Relaxed structures: ScRhGe

In ScRhGe, one Sc atom in 8 was replaced by Ti, Y or Hf. All runs used one cell of 24 atoms, in which the atoms and the lattice relaxed.

ScRhGe (Pnma), relaxed in r2SCAN:
{"group": "Pnma", "cell": {"a": 6.544, "b": 4.126, "c": 7.394}, "sites": [["Ge", "4c", 0.2216, 0.75, 0.3863], ["Rh", "4c", 0.1558, 0.25, 0.5622], ["Sc", "4c", 0.0116, 0.25, 0.1955]]}

ScRhGe (Pnma), relaxed in PBEsol:
{"group": "Pnma", "cell": {"a": 6.472, "b": 4.101, "c": 7.367}, "sites": [["Ge", "4c", 0.2236, 0.75, 0.3853], ["Rh", "4c", 0.1562, 0.25, 0.5615], ["Sc", "4c", 0.0129, 0.25, 0.1947]]}

ScRhGe (Pnma), relaxed in r2SCAN+SOC:
{"group": "Pnma", "cell": {"a": 6.545, "b": 4.129, "c": 7.388}, "sites": [["Ge", "4c", 0.2217, 0.75, 0.3864], ["Rh", "4c", 0.1558, 0.25, 0.5621], ["Sc", "4c", 0.0115, 0.25, 0.1956]]}

ScRhGe (Pnma), relaxed in HSE06:
{"group": "Pnma", "cell": {"a": 6.5, "b": 4.131, "c": 7.389}, "sites": [["Ge", "4c", 0.2197, 0.75, 0.3847], ["Rh", "4c", 0.1565, 0.25, 0.5593], ["Sc", "4c", 0.0109, 0.25, 0.197]]}

Ti substituting for Sc in ScRhGe (Pnma), 1 in 8, relaxed in r2SCAN:
24
Lattice="-6.5053 4.0889 0.0075 6.5053 4.0889 -0.0075 0.0085 -4.0889 -7.4117" pbc="T T T"
Rh 4.253 1.022 -6.967
Rh -2.221 1.022 -6.938
Ge -4.692 1.022 -6.59
Ge 1.789 1.022 -6.555
Sc -0.095 -1.008 -5.962
Sc -0.095 3.053 -5.962
Sc 3.164 3.078 -5.153
Sc -3.341 3.055 -5.146
Ge 5.069 1.022 -4.565
Ge -1.488 1.022 -4.501
Rh 1.022 1.022 -4.154
Rh 1.032 5.111 -4.19
Rh -1.004 -1.022 -3.217
Rh -1.004 3.066 -3.217
Ge -5.016 3.044 -2.856
Ge 1.489 3.09 -2.863
Sc 3.349 1.022 -2.265
Ti -3.159 1.022 -2.233
Sc 0.088 1.022 -1.468
Sc 0.092 5.111 -1.455
Ge -1.813 3.051 -0.857
Ge 4.692 3.082 -0.865
Rh -4.257 3.036 -0.478
Rh 2.248 3.097 -0.485

Ti substituting for Sc in ScRhGe (Pnma), 1 in 8, relaxed in PBEsol:
24
Lattice="-6.4321 4.0666 0.0092 6.4321 4.0666 -0.0092 0.0104 -4.0666 -7.3857" pbc="T T T"
Rh -2.191 1.017 -6.919
Rh 4.207 1.017 -6.949
Ge -4.651 1.017 -6.556
Ge 1.758 1.017 -6.523
Sc -0.101 -1.004 -5.946
Sc -0.101 3.037 -5.946
Sc -3.309 3.041 -5.122
Sc 3.123 3.059 -5.131
Ge 5 1.017 -4.559
Ge -1.482 1.017 -4.493
Rh 1.024 5.083 -4.17
Rh 1.014 1.017 -4.132
Rh -0.991 -1.018 -3.214
Rh -0.991 3.052 -3.214
Ge -4.943 3.026 -2.836
Ge 1.489 3.074 -2.845
Sc 3.32 1.017 -2.262
Ti -3.114 1.017 -2.24
Sc 0.093 1.017 -1.46
Sc 0.1 5.083 -1.444
Ge -1.782 3.034 -0.862
Ge 4.65 3.066 -0.872
Rh -4.215 3.022 -0.462
Rh 2.217 3.078 -0.472

Ti substituting for Sc in ScRhGe (Pnma), 1 in 8, relaxed in HSE06:
24
Lattice="-6.4689 4.0857 0.0039 6.4689 4.0857 -0.0039 0.0044 -4.0857 -7.4087" pbc="T T T"
Rh 4.232 1.021 -6.976
Rh -2.212 1.021 -6.944
Ge -4.661 1.021 -6.582
Ge 1.786 1.021 -6.553
Sc -0.093 -1.004 -5.95
Sc -0.093 3.047 -5.95
Sc -3.322 3.054 -5.158
Sc 3.147 3.075 -5.162
Ge 5.048 1.021 -4.568
Ge -1.474 1.021 -4.506
Rh 1.027 5.107 -4.166
Rh 1.015 1.021 -4.148
Rh -1.008 -1.018 -3.227
Rh -1.008 3.061 -3.227
Ge -5.005 3.048 -2.854
Ge 1.464 3.08 -2.857
Sc 3.328 1.021 -2.256
Ti -3.153 1.021 -2.196
Sc 0.087 1.021 -1.474
Sc 0.082 5.107 -1.464
Ge -1.805 3.053 -0.863
Ge 4.663 3.075 -0.867
Rh -4.23 3.032 -0.477
Rh 2.239 3.096 -0.481

Y substituting for Sc in ScRhGe (Pnma), 1 in 8, relaxed in r2SCAN:
24
Lattice="-6.6032 4.1506 -0.015 6.6032 4.1506 0.015 -0.0173 -4.1506 -7.4054" pbc="T T T"
Rh -2.312 1.038 -6.953
Rh 4.327 1.038 -6.891
Ge 1.832 1.038 -6.591
Ge -4.766 1.038 -6.534
Sc -0.066 -1.062 -5.948
Sc -0.066 3.137 -5.948
Sc -3.377 3.147 -5.178
Sc 3.226 3.079 -5.163
Ge -1.431 1.038 -4.616
Ge 5.124 1.038 -4.502
Rh 1.003 1.038 -4.196
Rh 0.988 5.188 -4.16
Rh -1.041 -1.033 -3.254
Rh -1.041 3.108 -3.254
Ge -5.183 3.143 -2.89
Ge 1.42 3.083 -2.875
Y -3.226 1.038 -2.298
Sc 3.359 1.038 -2.239
Sc 0.044 5.188 -1.458
Sc 0.097 1.038 -1.41
Ge -1.821 3.127 -0.808
Ge 4.782 3.099 -0.793
Rh -4.341 3.147 -0.46
Rh 2.262 3.079 -0.445

Y substituting for Sc in ScRhGe (Pnma), 1 in 8, relaxed in PBEsol:
24
Lattice="-6.5301 4.1259 -0.0161 6.5301 4.1259 0.0161 -0.0184 -4.1259 -7.3742" pbc="T T T"
Rh -2.283 1.031 -6.931
Rh 4.282 1.031 -6.868
Ge 1.798 1.031 -6.557
Ge -4.726 1.031 -6.504
Sc -0.074 -1.054 -5.929
Sc -0.074 3.117 -5.929
Sc -3.347 3.124 -5.149
Sc 3.183 3.065 -5.133
Ge -1.431 1.031 -4.601
Ge 5.054 1.031 -4.489
Rh 0.996 1.031 -4.171
Rh 0.981 5.157 -4.136
Rh -1.033 -1.026 -3.244
Rh -1.033 3.089 -3.244
Ge -5.116 3.124 -2.87
Ge 1.415 3.065 -2.854
Y -3.186 1.031 -2.288
Sc 3.327 1.031 -2.236
Sc 0.101 1.031 -1.399
Sc 0.05 5.157 -1.446
Ge -1.789 3.107 -0.814
Ge 4.741 3.082 -0.798
Rh -4.293 3.126 -0.458
Rh 2.237 3.063 -0.442

Y substituting for Sc in ScRhGe (Pnma), 1 in 8, relaxed in HSE06:
24
Lattice="-6.5558 4.153 -0.0134 6.5558 4.153 0.0134 -0.0154 -4.153 -7.4069" pbc="T T T"
Rh -2.288 1.038 -6.98
Rh 4.295 1.038 -6.913
Ge 1.827 1.038 -6.578
Ge -4.715 1.038 -6.521
Sc -0.061 -1.064 -5.936
Sc -0.061 3.14 -5.936
Sc -3.347 3.148 -5.19
Sc 3.209 3.082 -5.176
Ge -1.412 1.038 -4.629
Ge 5.1 1.038 -4.517
Rh 0.997 1.038 -4.171
Rh 0.986 5.191 -4.141
Rh -1.037 -1.032 -3.278
Rh -1.037 3.109 -3.278
Ge -5.154 3.141 -2.878
Ge 1.402 3.089 -2.865
Y -3.201 1.038 -2.293
Sc 3.332 1.038 -2.23
Sc 0.041 5.191 -1.471
Sc 0.096 1.038 -1.421
Ge -1.821 3.126 -0.819
Ge 4.735 3.103 -0.806
Rh -4.313 3.147 -0.435
Rh 2.243 3.083 -0.421

Hf substituting for Sc in ScRhGe (Pnma), 1 in 8, relaxed in r2SCAN:
24
Lattice="-6.5299 4.0991 0.0036 6.5299 4.0991 -0.0036 0.0041 -4.0991 -7.4351" pbc="T T T"
Rh -2.25 1.025 -6.97
Rh 4.276 1.025 -6.963
Ge -4.709 1.025 -6.586
Ge 1.798 1.025 -6.595
Sc -0.086 -1.027 -5.971
Sc -0.086 3.077 -5.971
Sc -3.354 3.081 -5.17
Sc 3.176 3.068 -5.174
Ge -1.473 1.025 -4.577
Ge 5.085 1.025 -4.555
Rh 1.008 1.025 -4.198
Rh 1.035 5.124 -4.186
Rh -1.026 -1.011 -3.229
Rh -1.026 3.06 -3.229
Ge -5.069 3.082 -2.876
Ge 1.461 3.067 -2.88
Hf -3.166 1.025 -2.265
Sc 3.356 1.025 -2.269
Sc 0.079 5.124 -1.469
Sc 0.107 1.025 -1.444
Ge -1.799 3.074 -0.833
Ge 4.731 3.075 -0.837
Rh -4.273 3.061 -0.485
Rh 2.257 3.087 -0.489

Hf substituting for Sc in ScRhGe (Pnma), 1 in 8, relaxed in PBEsol:
24
Lattice="-6.461 4.0772 0.0023 6.461 4.0772 -0.0023 0.0027 -4.0772 -7.4077" pbc="T T T"
Rh -2.226 1.019 -6.952
Rh 4.231 1.019 -6.94
Ge -4.672 1.019 -6.554
Ge 1.765 1.019 -6.563
Sc -0.093 -1.024 -5.955
Sc -0.093 3.062 -5.955
Sc 3.134 3.05 -5.15
Sc -3.327 3.066 -5.147
Ge -1.468 1.019 -4.572
Ge 5.018 1.019 -4.545
Rh 0.998 1.019 -4.175
Rh 1.025 5.096 -4.164
Rh -1.018 -1.005 -3.226
Rh -1.018 3.044 -3.226
Ge 1.455 3.05 -2.861
Ge -5.006 3.066 -2.858
Hf -3.126 1.019 -2.267
Sc 3.327 1.019 -2.263
Sc 0.085 5.096 -1.458
Sc 0.113 1.019 -1.432
Ge -1.767 3.057 -0.837
Ge 4.694 3.059 -0.84
Rh -4.231 3.047 -0.475
Rh 2.23 3.069 -0.478

Hf substituting for Sc in ScRhGe (Pnma), 1 in 8, relaxed in r2SCAN+SOC:
24
Lattice="-6.5258 4.1013 0.0024 6.5258 4.1013 -0.0024 0.0028 -4.1013 -7.4354" pbc="T T T"
Rh -2.25 1.025 -6.973
Rh 4.272 1.025 -6.965
Ge -4.707 1.025 -6.587
Ge 1.795 1.025 -6.592
Sc -0.086 -1.029 -5.973
Sc -0.086 3.08 -5.973
Sc -3.352 3.083 -5.171
Sc 3.174 3.069 -5.174
Ge -1.472 1.025 -4.581
Ge 5.081 1.025 -4.556
Rh 1.007 1.025 -4.194
Rh 1.036 5.127 -4.182
Rh -1.028 -1.01 -3.233
Rh -1.028 3.061 -3.233
Ge -5.067 3.084 -2.875
Ge 1.459 3.068 -2.877
Hf -3.166 1.025 -2.266
Sc 3.353 1.025 -2.268
Sc 0.079 5.127 -1.467
Sc 0.105 1.025 -1.443
Ge -1.797 3.076 -0.835
Ge 4.729 3.076 -0.837
Rh -4.271 3.062 -0.484
Rh 2.255 3.09 -0.486

Hf substituting for Sc in ScRhGe (Pnma), 1 in 8, relaxed in HSE06:
24
Lattice="-6.4976 4.0974 0.0008 6.4976 4.0974 -0.0008 0.001 -4.0974 -7.4344" pbc="T T T"
Rh -2.241 1.024 -6.983
Rh 4.253 1.024 -6.966
Ge -4.674 1.024 -6.575
Ge 1.793 1.024 -6.594
Sc -0.083 -1.029 -5.962
Sc -0.083 3.077 -5.962
Sc -3.335 3.083 -5.184
Sc 3.163 3.063 -5.184
Ge -1.457 1.024 -4.589
Ge 5.067 1.024 -4.555
Rh 1 1.024 -4.188
Rh 1.029 5.122 -4.171
Rh -1.025 -1.007 -3.241
Rh -1.025 3.056 -3.241
Ge -5.058 3.082 -2.873
Ge 1.44 3.064 -2.874
Hf -3.154 1.024 -2.254
Sc 3.333 1.024 -2.257
Sc 0.066 5.122 -1.482
Sc 0.108 1.024 -1.447
Ge -1.797 3.072 -0.838
Ge 4.701 3.074 -0.839
Rh -4.252 3.063 -0.476
Rh 2.245 3.083 -0.477
